ScAu2VO4 (C2/m)

This crystal was derived from ScAu2CrO4 (P-3m1; itself made from AuCrO2 by substitution) by replacing Cr by Fe, then replacing Fe by V.

The geometry is from PBE (VASP, 520 eV cutoff) under symmetry constraints. Values from the machine-learned potential PET-OMat-S follow a separate relaxation.

Computing times, on virtual CPUs of a shared server
Method | k-points | Work | Runs | Total CPU time
PBE (VASP) | 10×6×3 | 5 cells of 16 atoms, relaxed | 35 | 9.2 h
PET-OMat-S | n/a | 5 cells of 16 atoms, relaxed, some with phonons and elastic constants | 213 | 1.6 min
This crystal was computed as one of a series. A total includes any relaxation, mostly from another method's geometry, and further runs for band edges, spin states, other properties or references, whose cells and meshes can differ.

The relaxed crystal lies within 0.1 Å of the higher symmetry P-3m1. In a test of crystals so near a higher symmetry, about one in twenty had stopped over 1 meV per atom short of its minimum. PBE often misses the gap of magnetic compounds like this one. Bulk ScAu2VO4 was computed with one antiparallel order, which can lower its symmetry. At its relaxed geometry under PBE, the parallel order ends about 15 meV per magnetic atom lower, so the moment, gap and stability given are not the ground state's.

The crystal is monoclinic (C2/m). Its 16-atom cell in fractional coordinates:
a, b, c = 3.129, 5.501, 12.375 Å; α, β, γ = 90.28°, 90°, 90°
O 0 0.3345 0.4213
O 0 0.3331 0.0854
O 0.5 0.1655 0.5787
O 0.5 0.1669 0.9146
O 0.5 0.8345 0.4213
O 0.5 0.8331 0.0854
O 0 0.6655 0.5787
O 0 0.6669 0.9146
Sc 0 0 0
Sc 0.5 0.5 0
V 0 0 0.5
V 0.5 0.5 0.5
Au 0.5 0.1651 0.7464
Au 0 0.3349 0.2536
Au 0 0.6651 0.7464
Au 0.5 0.8349 0.2536

At 0 K, PET-OMat-S finds no imaginary vibration in a supercell of 32 atoms.

Formation energy (eV/atom): PBE gives −1.796
Volume per atom (Å³): PBE gives 13.31, PET-OMat-S gives 13.57
Bulk modulus (GPa): PET-OMat-S gives 136

It has no band gap in PBE, and the states at the Fermi level are mainly V d.